Relaxed structures: VIrRhCo

Hydrostatic pressure was applied to VIrRhCo. The atoms and the lattice relaxed at each pressure.

VIrRhCo (Pmmm), relaxed in AM05 (VASP):
{"group": "Pmmm", "cell": {"a": 3.593, "b": 3.71, "c": 3.729}, "sites": [["Co", "1g", 0, 0.5, 0.5], ["Ir", "1f", 0.5, 0.5, 0], ["Rh", "1d", 0.5, 0, 0.5], ["V", "1a", 0, 0, 0]]}

VIrRhCo (Pmmm), relaxed in r2SCAN+rVV10 (our DFT code):
{"group": "Pmmm", "cell": {"a": 3.594, "b": 3.727, "c": 3.75}, "sites": [["Co", "1g", 0, 0.5, 0.5], ["Ir", "1f", 0.5, 0.5, 0], ["Rh", "1d", 0.5, 0, 0.5], ["V", "1a", 0, 0, 0]]}

VIrRhCo (Pmmm), relaxed in HSE06 (our DFT code):
{"group": "Pmmm", "cell": {"a": 3.573, "b": 3.724, "c": 3.75}, "sites": [["Co", "1g", 0, 0.5, 0.5], ["Ir", "1f", 0.5, 0.5, 0], ["Rh", "1d", 0.5, 0, 0.5], ["V", "1a", 0, 0, 0]]}

VIrRhCo (Pmmm), relaxed in LDA (SIESTA):
{"group": "Pmmm", "cell": {"a": 3.577, "b": 3.693, "c": 3.708}, "sites": [["Co", "1g", 0, 0.5, 0.5], ["Ir", "1f", 0.5, 0.5, 0], ["Rh", "1d", 0.5, 0, 0.5], ["V", "1a", 0, 0, 0]]}

VIrRhCo (Pmmm), at 2 GPa, relaxed in r2SCAN (our DFT code):
{"group": "Pmmm", "cell": {"a": 3.596, "b": 3.728, "c": 3.752}, "sites": [["Co", "1g", 0, 0.5, 0.5], ["Ir", "1f", 0.5, 0.5, 0], ["Rh", "1d", 0.5, 0, 0.5], ["V", "1a", 0, 0, 0]]}

VIrRhCo (Pmmm), at 2 GPa, relaxed in PBEsol (our DFT code):
{"group": "Pmmm", "cell": {"a": 3.592, "b": 3.71, "c": 3.727}, "sites": [["Co", "1g", 0, 0.5, 0.5], ["Ir", "1f", 0.5, 0.5, 0], ["Rh", "1d", 0.5, 0, 0.5], ["V", "1a", 0, 0, 0]]}

VIrRhCo (Pmmm), at 2 GPa, relaxed in AM05 (VASP):
{"group": "Pmmm", "cell": {"a": 3.585, "b": 3.703, "c": 3.721}, "sites": [["Co", "1g", 0, 0.5, 0.5], ["Ir", "1f", 0.5, 0.5, 0], ["Rh", "1d", 0.5, 0, 0.5], ["V", "1a", 0, 0, 0]]}

VIrRhCo (Pmmm), at 2 GPa, relaxed in r2SCAN+rVV10 (our DFT code):
{"group": "Pmmm", "cell": {"a": 3.586, "b": 3.719, "c": 3.741}, "sites": [["Co", "1g", 0, 0.5, 0.5], ["Ir", "1f", 0.5, 0.5, 0], ["Rh", "1d", 0.5, 0, 0.5], ["V", "1a", 0, 0, 0]]}

VIrRhCo (Pmmm), at 2 GPa, relaxed in HSE06 (our DFT code):
{"group": "Pmmm", "cell": {"a": 3.565, "b": 3.716, "c": 3.743}, "sites": [["Co", "1g", 0, 0.5, 0.5], ["Ir", "1f", 0.5, 0.5, 0], ["Rh", "1d", 0.5, 0, 0.5], ["V", "1a", 0, 0, 0]]}

VIrRhCo (Pmmm), at 2 GPa, relaxed in LDA (SIESTA):
{"group": "Pmmm", "cell": {"a": 3.57, "b": 3.685, "c": 3.701}, "sites": [["Co", "1g", 0, 0.5, 0.5], ["Ir", "1f", 0.5, 0.5, 0], ["Rh", "1d", 0.5, 0, 0.5], ["V", "1a", 0, 0, 0]]}

VIrRhCo (Pmmm), at 4 GPa, relaxed in r2SCAN (our DFT code):
{"group": "Pmmm", "cell": {"a": 3.588, "b": 3.72, "c": 3.744}, "sites": [["Co", "1g", 0, 0.5, 0.5], ["Ir", "1f", 0.5, 0.5, 0], ["Rh", "1d", 0.5, 0, 0.5], ["V", "1a", 0, 0, 0]]}

VIrRhCo (Pmmm), at 4 GPa, relaxed in PBEsol (our DFT code):
{"group": "Pmmm", "cell": {"a": 3.584, "b": 3.702, "c": 3.72}, "sites": [["Co", "1g", 0, 0.5, 0.5], ["Ir", "1f", 0.5, 0.5, 0], ["Rh", "1d", 0.5, 0, 0.5], ["V", "1a", 0, 0, 0]]}

VIrRhCo (Pmmm), at 4 GPa, relaxed in AM05 (VASP):
{"group": "Pmmm", "cell": {"a": 3.577, "b": 3.696, "c": 3.714}, "sites": [["Co", "1g", 0, 0.5, 0.5], ["Ir", "1f", 0.5, 0.5, 0], ["Rh", "1d", 0.5, 0, 0.5], ["V", "1a", 0, 0, 0]]}

VIrRhCo (Pmmm), at 4 GPa, relaxed in r2SCAN+rVV10 (our DFT code):
{"group": "Pmmm", "cell": {"a": 3.578, "b": 3.712, "c": 3.734}, "sites": [["Co", "1g", 0, 0.5, 0.5], ["Ir", "1f", 0.5, 0.5, 0], ["Rh", "1d", 0.5, 0, 0.5], ["V", "1a", 0, 0, 0]]}

VIrRhCo (Pmmm), at 4 GPa, relaxed in HSE06 (our DFT code):
{"group": "Pmmm", "cell": {"a": 3.557, "b": 3.708, "c": 3.735}, "sites": [["Co", "1g", 0, 0.5, 0.5], ["Ir", "1f", 0.5, 0.5, 0], ["Rh", "1d", 0.5, 0, 0.5], ["V", "1a", 0, 0, 0]]}

VIrRhCo (Pmmm), at 4 GPa, relaxed in LDA (SIESTA):
{"group": "Pmmm", "cell": {"a": 3.562, "b": 3.678, "c": 3.695}, "sites": [["Co", "1g", 0, 0.5, 0.5], ["Ir", "1f", 0.5, 0.5, 0], ["Rh", "1d", 0.5, 0, 0.5], ["V", "1a", 0, 0, 0]]}

VIrRhCo (Pmmm), at 8 GPa, relaxed in r2SCAN (our DFT code):
{"group": "Pmmm", "cell": {"a": 3.572, "b": 3.706, "c": 3.728}, "sites": [["Co", "1g", 0, 0.5, 0.5], ["Ir", "1f", 0.5, 0.5, 0], ["Rh", "1d", 0.5, 0, 0.5], ["V", "1a", 0, 0, 0]]}

VIrRhCo (Pmmm), at 8 GPa, relaxed in PBEsol (our DFT code):
{"group": "Pmmm", "cell": {"a": 3.568, "b": 3.688, "c": 3.705}, "sites": [["Co", "1g", 0, 0.5, 0.5], ["Ir", "1f", 0.5, 0.5, 0], ["Rh", "1d", 0.5, 0, 0.5], ["V", "1a", 0, 0, 0]]}

VIrRhCo (Pmmm), at 8 GPa, relaxed in AM05 (VASP):
{"group": "Pmmm", "cell": {"a": 3.562, "b": 3.682, "c": 3.699}, "sites": [["Co", "1g", 0, 0.5, 0.5], ["Ir", "1f", 0.5, 0.5, 0], ["Rh", "1d", 0.5, 0, 0.5], ["V", "1a", 0, 0, 0]]}

VIrRhCo (Pmmm), at 8 GPa, relaxed in r2SCAN+rVV10 (our DFT code):
{"group": "Pmmm", "cell": {"a": 3.563, "b": 3.697, "c": 3.719}, "sites": [["Co", "1g", 0, 0.5, 0.5], ["Ir", "1f", 0.5, 0.5, 0], ["Rh", "1d", 0.5, 0, 0.5], ["V", "1a", 0, 0, 0]]}

VIrRhCo (Pmmm), at 8 GPa, relaxed in HSE06 (our DFT code):
{"group": "Pmmm", "cell": {"a": 3.543, "b": 3.694, "c": 3.72}, "sites": [["Co", "1g", 0, 0.5, 0.5], ["Ir", "1f", 0.5, 0.5, 0], ["Rh", "1d", 0.5, 0, 0.5], ["V", "1a", 0, 0, 0]]}

VIrRhCo (Pmmm), at 8 GPa, relaxed in LDA (SIESTA):
{"group": "Pmmm", "cell": {"a": 3.546, "b": 3.666, "c": 3.681}, "sites": [["Co", "1g", 0, 0.5, 0.5], ["Ir", "1f", 0.5, 0.5, 0], ["Rh", "1d", 0.5, 0, 0.5], ["V", "1a", 0, 0, 0]]}
